Orthorhombic Ta2Nb4AsP5 from first principles

The starting structure is that of NbP (I4_1md), with 1/3 of the Nb replaced by Ta and 1/6 of the P replaced by As in one ordered arrangement.

We optimised the atoms and lattice with plane-wave PBEsol in VASP, keeping the symmetry. For comparison we relaxed it with the machine-learned potential PET-OMAD-S.

Computing times, on virtual CPUs of a shared server
Method | k-points | One run
PBEsol (VASP) | 8×8×8 | 3.2 min on 8 CPUs
PET-OMAD-S | n/a | under 1 s on 1 CPU
One run is the wall time to compute the 12-atom cell from scratch, at fixed geometry with those k-points, plus any analysis of its bands, orbitals and charges, which differs between methods.

The formation energy's elemental references include orthorhombic P.

Property | PBEsol | PET-OMAD-S
Formation energy (eV/atom) | −1.010 | −1.014
Volume per atom (Å³) | 15.78 | 15.80
Bulk modulus (GPa) | n/a | 181

It has no band gap in PBEsol.

At 0 K, PET-OMAD-S finds no imaginary vibration in a supercell of 48 atoms.

Orthorhombic, Imm2 (No. 44), with a = 3.327 Å, b = 3.342 Å, c = 34.061 Å
P 2b (1/2, 0, 0.1125), 2a (0, 0, 0.6951), 2b (0, 1/2, 0.2775), 2a (0, 0, 0.3600), 2b (1/2, 0, 0.4424)
As 2a (0, 0, 0.0276)
Nb 2b (0, 1/2, 0.0859), 2a (0, 0, 0.8330), 2a (0, 0, 0.4975), 2b (0, 1/2, 0.4154)
Ta 2a (0, 0, 0.1680), 2b (1/2, 0, 0.2503)

Ta has 6 P at 2.52 to 2.53 Å.